Relaxed structures: Ga2Al2PAs3

In strained Ga2Al2PAs3, one Ga atom in 8 was replaced by Si, Ge or Pb. All runs used one cell of 32 atoms, in which the atoms and the lattice normal to the strained plane relaxed.

Ga2Al2PAs3 (P-4m2), under +0.5% of biaxial strain in the (001) plane (on the ordered crystal's own axes), relaxed in PBEsol:
{"group": "P-4m2", "cell": {"a": 3.994, "c": 11.143}, "sites": [["Al", "2g", 0, 0.5, 0.1187], ["As", "1d", 0, 0, 0.5], ["As", "2f", 0.5, 0.5, 0.2459], ["Ga", "2g", 0, 0.5, 0.6269], ["P", "1a", 0, 0, 0]]}

Ga2Al2PAs3 (P-4m2), under +0.5% of biaxial strain in the (001) plane (on the ordered crystal's own axes), relaxed in r2SCAN:
{"group": "P-4m2", "cell": {"a": 3.994, "c": 11.177}, "sites": [["Al", "2g", 0, 0.5, 0.119], ["As", "1d", 0, 0, 0.5], ["As", "2f", 0.5, 0.5, 0.2458], ["Ga", "2g", 0, 0.5, 0.6269], ["P", "1a", 0, 0, 0]]}

Si substituting for Ga in Ga2Al2PAs3 (P-4m2), under +0.5% of biaxial strain in the (001) plane (on the ordered crystal's own axes), 1 in 8, relaxed in PBEsol:
32
Lattice="0 -7.9885 0 7.9885 0 0 -3.9942 -3.9942 11.0715" pbc="T T T"
P 4.021 -3.994 0.041
P 7.962 -3.994 0.041
Al -0.003 -6.018 1.317
Al 3.997 -6.018 1.317
Al -0.003 -1.97 1.317
Al 3.997 -1.97 1.317
As 1.997 -5.99 2.709
As 1.997 -1.998 2.709
As 5.991 -6.029 2.769
As 5.991 -1.959 2.769
Ga 1.997 -7.988 4.097
Si 5.991 -7.988 4.138
Ga 1.997 -3.994 4.124
Ga 5.991 -3.994 4.158
As -0.026 -7.988 5.486
As 4.02 -7.988 5.486
As 0.003 -3.994 5.541
As 3.991 -3.994 5.541
Ga -0.025 -9.983 6.937
Ga 4.019 -9.983 6.937
Ga -0.025 -5.994 6.937
Ga 4.019 -5.994 6.937
As 1.997 -9.958 8.315
As 1.997 -6.019 8.315
As -1.997 -9.968 8.373
As -1.997 -6.009 8.373
Al 1.997 -3.994 9.706
Al -1.997 -7.988 9.82
Al 1.997 -7.988 9.766
Al -1.997 -3.994 9.758
P 0.015 -3.994 11.047
P 3.98 -3.994 11.047

Si substituting for Ga in Ga2Al2PAs3 (P-4m2), under +0.5% of biaxial strain in the (001) plane (on the ordered crystal's own axes), 1 in 8, relaxed in r2SCAN:
32
Lattice="0 -7.9885 0 7.9885 0 0 -3.9942 -3.9942 11.1004" pbc="T T T"
P 4.018 -3.994 0.039
P 7.964 -3.994 0.039
Al -0.002 -6.016 1.326
Al 3.996 -6.016 1.326
Al -0.002 -1.973 1.326
Al 3.996 -1.973 1.326
As 1.997 -5.992 2.718
As 1.997 -1.996 2.718
As 5.991 -6.032 2.777
As 5.991 -1.957 2.777
Ga 1.997 -7.988 4.116
Ga 1.997 -3.994 4.134
Si 5.991 -7.988 4.154
Ga 5.991 -3.994 4.165
As -0.025 -7.988 5.497
As 4.019 -7.988 5.497
As 0.002 -3.994 5.553
As 3.992 -3.994 5.553
Ga -0.021 -9.982 6.951
Ga 4.016 -9.982 6.951
Ga -0.021 -5.995 6.951
Ga 4.016 -5.995 6.951
As 1.997 -9.962 8.341
As 1.997 -6.015 8.341
As -1.997 -9.97 8.389
As -1.997 -6.006 8.389
Al 1.997 -3.994 9.739
Al -1.997 -7.988 9.834
Al 1.997 -7.988 9.79
Al -1.997 -3.994 9.781
P 0.012 -3.994 11.081
P 3.982 -3.994 11.081

Ge substituting for Ga in Ga2Al2PAs3 (P-4m2), under +0.5% of biaxial strain in the (001) plane (on the ordered crystal's own axes), 1 in 8, relaxed in PBEsol:
32
Lattice="0 -7.9885 0 7.9885 0 0 -3.9942 -3.9942 11.1767" pbc="T T T"
P 0.007 0 0.001
P 3.987 0 0.001
Al 0.009 -5.991 1.314
Al 3.985 -5.991 1.314
Al 0.009 -1.998 1.314
Al 3.985 -1.998 1.314
As 1.997 -5.983 2.741
As 5.991 -5.961 2.729
As 1.997 -2.006 2.741
As 5.991 -2.027 2.729
Ga 1.997 -7.988 4.13
Ge 5.991 -7.988 4.197
Ga 1.997 -3.994 4.168
Ga 5.991 -3.994 4.19
As 0.067 -7.988 5.603
As 3.927 -7.988 5.603
As 0.007 -3.994 5.589
As 3.987 -3.994 5.589
Ga 0.011 -9.995 7.016
Ga 3.983 -9.995 7.016
Ga 0.011 -5.982 7.016
Ga 3.983 -5.982 7.016
As -1.997 -9.983 8.419
As 1.997 -9.991 8.447
As -1.997 -5.994 8.419
As 1.997 -5.986 8.447
Al -1.997 -7.988 9.845
Al -1.997 -3.994 9.842
Al 1.997 -7.988 9.861
Al 1.997 -3.994 9.873
P -3.99 -7.988 11.173
P -0.004 -7.988 11.173

Ge substituting for Ga in Ga2Al2PAs3 (P-4m2), under +0.5% of biaxial strain in the (001) plane (on the ordered crystal's own axes), 1 in 8, relaxed in r2SCAN:
32
Lattice="0 -7.9885 0 7.9885 0 0 -3.9942 -3.9942 11.2208" pbc="T T T"
P 0.008 -7.988 0.005
P 3.986 -7.988 0.005
Al 0.01 -5.987 1.322
Al 3.985 -5.987 1.322
Al 0.01 -2.002 1.322
Al 3.985 -2.002 1.322
As 5.991 -5.953 2.733
As 5.991 -2.036 2.733
As 1.997 -5.985 2.753
As 1.997 -2.004 2.753
Ga 1.997 -7.988 4.155
Ge 5.991 -7.988 4.209
Ga 1.997 -3.994 4.185
Ga 5.991 -3.994 4.204
As 0.069 -7.988 5.631
As 3.925 -7.988 5.631
As 0.007 -3.994 5.61
As 3.987 -3.994 5.61
Ga 0.014 -9.996 7.043
Ga 3.98 -9.996 7.043
Ga 0.014 -5.981 7.043
Ga 3.98 -5.981 7.043
As -1.997 -9.985 8.45
As -1.997 -5.992 8.45
As 1.997 -9.994 8.485
As 1.997 -5.983 8.485
Al -1.997 -7.988 9.872
Al 1.997 -7.988 9.896
Al -1.997 -3.994 9.88
Al 1.997 -3.994 9.913
P -3.986 -7.988 11.211
P -0.009 -7.988 11.211

Pb substituting for Ga in Ga2Al2PAs3 (P-4m2), under +0.5% of biaxial strain in the (001) plane (on the ordered crystal's own axes), 1 in 8, relaxed in PBEsol:
32
Lattice="0 -7.9885 0 7.9885 0 0 -3.9942 -3.9942 11.3327" pbc="T T T"
P 0.033 -7.988 0.026
P 3.961 -7.988 0.026
Al 0.039 -5.956 1.295
Al 3.955 -5.956 1.295
Al 0.039 -2.032 1.295
Al 3.955 -2.032 1.295
As 5.991 -5.832 2.63
As 5.991 -2.156 2.63
As 1.997 -5.969 2.78
As 1.997 -2.019 2.78
Ga 1.997 -7.988 4.16
Ga 1.997 -3.994 4.233
Ga 5.991 -3.994 4.223
Pb 5.991 -7.988 4.299
As 0.006 -3.994 5.656
As 3.988 -3.994 5.656
As 0.252 -7.988 5.835
As 3.742 -7.988 5.835
Ga 0.048 -10.035 7.152
Ga 3.946 -10.035 7.152
Ga 0.048 -5.942 7.152
Ga 3.946 -5.942 7.152
As -1.997 -10.004 8.508
As -1.997 -5.973 8.508
As 1.997 -10.036 8.633
As 1.997 -5.941 8.633
Al -1.997 -7.988 9.9
Al 1.997 -7.988 9.991
Al -1.997 -3.994 9.974
Al 1.997 -3.994 10.098
P -3.952 -7.988 11.261
P -0.042 -7.988 11.261

Pb substituting for Ga in Ga2Al2PAs3 (P-4m2), under +0.5% of biaxial strain in the (001) plane (on the ordered crystal's own axes), 1 in 8, relaxed in r2SCAN:
32
Lattice="0 -7.9885 0 7.9885 0 0 -3.9942 -3.9942 11.3777" pbc="T T T"
P 0.029 -7.988 0.029
P 3.965 -7.988 0.029
Al 0.041 -5.952 1.306
Al 3.953 -5.952 1.306
Al 0.041 -2.037 1.306
Al 3.953 -2.037 1.306
As 5.991 -5.801 2.624
As 5.991 -2.188 2.624
As 1.997 -5.981 2.8
As 1.997 -2.008 2.8
Ga 1.997 -7.988 4.221
Ga 1.997 -3.994 4.244
Ga 5.991 -3.994 4.248
Pb 5.991 -7.988 4.264
As 0.01 -3.994 5.682
As 3.985 -3.994 5.682
As 0.218 -7.988 5.859
As 3.776 -7.988 5.859
Ga 0.047 -10.031 7.182
Ga 3.948 -10.031 7.182
Ga 0.047 -5.946 7.182
Ga 3.948 -5.946 7.182
As -1.997 -10.008 8.545
As -1.997 -5.969 8.545
As 1.997 -10.035 8.665
As 1.997 -5.942 8.665
Al -1.997 -7.988 9.929
Al 1.997 -7.988 10.029
Al -1.997 -3.994 10.017
Al 1.997 -3.994 10.127
P -3.945 -7.988 11.301
P -0.049 -7.988 11.301
